Relaxed structures: PuCu2Si2

Films of PuCu2Si2 with (100) faces were cut to different thicknesses. Each has the bulk's composition, and bare surfaces. The in-plane lattice was held at the bulk's, and all atoms relaxed.

PuCu2Si2 (I4/mmm), spin-polarized, not the ground state, relaxed in PBEsol:
{"group": "I4/mmm", "cell": {"a": 3.941, "c": 9.87}, "sites": [["Cu", "4d", 0, 0.5, 0.25], ["Pu", "2a", 0, 0, 0], ["Si", "4e", 0, 0, 0.3816]]}

PuCu2Si2 (I4/mmm), spin-polarized, not the ground state, relaxed in r2SCAN:
{"group": "I4/mmm", "cell": {"a": 4.01, "c": 9.863}, "sites": [["Cu", "4d", 0, 0.5, 0.25], ["Pu", "2a", 0, 0, 0], ["Si", "4e", 0, 0, 0.3806]]}

The (100) surface of PuCu2Si2 (I4/mmm), 3.9 Å film, spin-polarized, not the ground state, relaxed in PBEsol:
10
Lattice="9.8702 0 0 0 3.9408 0 0 0 14.9704" pbc="T T F"
Si 1.198 1.97 6.414
Si 8.672 1.97 6.414
Cu 2.426 0 6.634
Cu 7.444 0 6.634
Pu 4.935 1.97 6.658
Pu 0 0 8.312
Cu 2.509 1.97 8.336
Cu 7.361 1.97 8.336
Si 3.737 0 8.556
Si 6.134 0 8.556

The (100) surface of PuCu2Si2 (I4/mmm), 3.9 Å film, spin-polarized, not the ground state, relaxed in r2SCAN:
10
Lattice="9.8618 0 0 0 4.0098 0 0 0 14.9704" pbc="T T F"
Si 1.193 2.005 6.418
Si 8.669 2.005 6.418
Pu 4.931 2.005 6.556
Cu 2.382 0 6.656
Cu 7.48 0 6.656
Cu 2.549 2.005 8.314
Cu 7.313 2.005 8.314
Pu 0 0 8.415
Si 3.738 0 8.552
Si 6.124 0 8.552

The (100) surface of PuCu2Si2 (I4/mmm), 5.9 Å film, spin-polarized, not the ground state, relaxed in PBEsol:
15
Lattice="9.8702 0 0 0 3.9408 0 0 0 16.9409" pbc="T T F"
Si 1.178 1.97 6.426
Si 8.693 1.97 6.426
Pu 4.935 1.97 6.532
Cu 2.384 0 6.616
Cu 7.486 0 6.616
Pu 0 0 8.47
Si 3.769 0 8.47
Si 6.101 0 8.47
Cu 2.444 1.97 8.47
Cu 7.426 1.97 8.47
Cu 2.384 0 10.324
Cu 7.486 0 10.324
Pu 4.935 1.97 10.409
Si 1.178 1.97 10.515
Si 8.693 1.97 10.515

The (100) surface of PuCu2Si2 (I4/mmm), 5.9 Å film, spin-polarized, not the ground state, relaxed in r2SCAN:
15
Lattice="9.8618 0 0 0 4.0098 0 0 0 16.9409" pbc="T T F"
Si 1.178 2.005 6.358
Si 8.684 2.005 6.358
Pu 4.931 2.005 6.496
Cu 2.364 0 6.604
Cu 7.498 0 6.604
Pu 0 0 8.47
Si 3.751 0 8.47
Si 6.111 0 8.47
Cu 2.429 2.005 8.47
Cu 7.433 2.005 8.47
Cu 2.364 0 10.337
Cu 7.498 0 10.337
Pu 4.931 2.005 10.445
Si 1.178 2.005 10.583
Si 8.684 2.005 10.583

The (100) surface of PuCu2Si2 (I4/mmm), 7.9 Å film, spin-polarized, not the ground state, relaxed in PBEsol:
20
Lattice="9.8702 0 0 0 3.9408 0 0 0 18.9113" pbc="T T F"
Si 1.182 1.97 6.41
Si 8.688 1.97 6.41
Cu 2.39 0 6.63
Cu 7.48 0 6.63
Pu 4.935 1.97 6.554
Pu 0 0 8.435
Si 3.776 0 8.492
Si 6.094 0 8.492
Cu 2.468 1.97 8.452
Cu 7.402 1.97 8.452
Si 1.159 1.97 10.419
Si 8.711 1.97 10.419
Cu 2.467 0 10.459
Cu 7.403 0 10.459
Pu 4.935 1.97 10.476
Cu 2.545 1.97 12.281
Cu 7.325 1.97 12.281
Pu 0 0 12.358
Si 3.753 0 12.501
Si 6.117 0 12.501
